Relaxed structures: In6GaAlN8

Biaxial strain was applied to In6GaAlN8 in the (0001) plane. Positive strain is tensile. The atoms and the rest of the lattice relaxed, so that the only stress is the imposed one.

In6GaAlN8 (P3m1), -1.2% biaxial strain in the (0001) plane, relaxed in r2SCAN (VASP):
{"group": "P3m1", "cell": {"a": 6.803, "c": 5.623}, "sites": [["Al", "1a", 0, 0, 0.5003], ["Ga", "1c", "2/3", "1/3", 0.9997], ["In", "3d", 0.1626, 0.3252, 0.0012], ["In", "3d", 0.5024, 0.0048, 0.5], ["N", "1a", 0, 0, 0.8349], ["N", "1c", "2/3", "1/3", 0.3446], ["N", "3d", 0.1525, 0.305, 0.3872], ["N", "3d", 0.5098, 0.0196, 0.8851]]}

In6GaAlN8 (P3m1), -1.2% biaxial strain in the (0001) plane, relaxed in PBEsol (VASP):
{"group": "P3m1", "cell": {"a": 6.784, "c": 5.615}, "sites": [["Al", "1a", 0, 0, 0.5003], ["Ga", "1c", "2/3", "1/3", 0.9999], ["In", "3d", 0.1628, 0.3257, 0.0015], ["In", "3d", 0.5024, 0.0047, 0.5003], ["N", "1a", 0, 0, 0.8362], ["N", "1c", "2/3", "1/3", 0.3444], ["N", "3d", 0.153, 0.306, 0.3866], ["N", "3d", 0.5099, 0.0198, 0.8847]]}

In6GaAlN8 (P3m1), +1.2% biaxial strain in the (0001) plane, relaxed in r2SCAN (VASP):
{"group": "P3m1", "cell": {"a": 6.968, "c": 5.53}, "sites": [["Al", "1a", 0, 0, 0.4995], ["Ga", "1c", "2/3", "1/3", 0.998], ["In", "3d", 0.1627, 0.3254, 0.9962], ["In", "3d", 0.5024, 0.0048, 0.4948], ["N", "1a", 0, 0, 0.8403], ["N", "1c", "2/3", "1/3", 0.3497], ["N", "3d", 0.1523, 0.3047, 0.3909], ["N", "3d", 0.5099, 0.0197, 0.8889]]}

In6GaAlN8 (P3m1), +1.2% biaxial strain in the (0001) plane, relaxed in PBEsol (VASP):
{"group": "P3m1", "cell": {"a": 6.949, "c": 5.521}, "sites": [["Al", "1a", 0, 0, 0.4992], ["Ga", "1c", "2/3", "1/3", 0.9981], ["In", "3d", 0.1629, 0.3259, 0.9964], ["In", "3d", 0.5023, 0.0046, 0.4952], ["N", "1a", 0, 0, 0.8415], ["N", "1c", "2/3", "1/3", 0.3495], ["N", "3d", 0.1529, 0.3058, 0.3904], ["N", "3d", 0.51, 0.0199, 0.8886]]}

In6GaAlN8 (P3m1), +2.4% biaxial strain in the (0001) plane, relaxed in r2SCAN (VASP):
{"group": "P3m1", "cell": {"a": 7.051, "c": 5.482}, "sites": [["Al", "1a", 0, 0, 0.4991], ["Ga", "1c", "2/3", "1/3", 0.9971], ["In", "3d", 0.1627, 0.3253, 0.9937], ["In", "3d", 0.5025, 0.0049, 0.4923], ["N", "1a", 0, 0, 0.843], ["N", "1c", "2/3", "1/3", 0.3522], ["N", "3d", 0.1523, 0.3046, 0.3928], ["N", "3d", 0.5099, 0.0198, 0.8908]]}

In6GaAlN8 (P3m1), +2.4% biaxial strain in the (0001) plane, relaxed in PBEsol (VASP):
{"group": "P3m1", "cell": {"a": 7.031, "c": 5.473}, "sites": [["Al", "1a", 0, 0, 0.4986], ["Ga", "1c", "2/3", "1/3", 0.9973], ["In", "3d", 0.1629, 0.3258, 0.9938], ["In", "3d", 0.5024, 0.0047, 0.4926], ["N", "1a", 0, 0, 0.8441], ["N", "1c", "2/3", "1/3", 0.3521], ["N", "3d", 0.1529, 0.3058, 0.3924], ["N", "3d", 0.51, 0.0199, 0.8906]]}

In6GaAlN8 (P3m1), +2.4% biaxial strain in the (0001) plane, other dimensions held, relaxed in r2SCAN (VASP):
{"group": "P3m1", "cell": {"a": 7.051, "c": 5.576}, "sites": [["Al", "1a", 0, 0, 0.4998], ["Ga", "1c", "2/3", "1/3", 0.9985], ["In", "3d", 0.1626, 0.3251, 0.9958], ["In", "3d", 0.5026, 0.0052, 0.4946], ["N", "1a", 0, 0, 0.8407], ["N", "1c", "2/3", "1/3", 0.3502], ["N", "3d", 0.1523, 0.3046, 0.3909], ["N", "3d", 0.5099, 0.0198, 0.889]]}

In6GaAlN8 (P3m1), +2.4% biaxial strain in the (0001) plane, other dimensions held, relaxed in PBEsol (VASP):
{"group": "P3m1", "cell": {"a": 7.031, "c": 5.568}, "sites": [["Al", "1a", 0, 0, 0.4995], ["Ga", "1c", "2/3", "1/3", 0.9985], ["In", "3d", 0.1628, 0.3256, 0.996], ["In", "3d", 0.5025, 0.005, 0.4949], ["N", "1a", 0, 0, 0.8419], ["N", "1c", "2/3", "1/3", 0.35], ["N", "3d", 0.1529, 0.3058, 0.3905], ["N", "3d", 0.51, 0.0199, 0.8887]]}
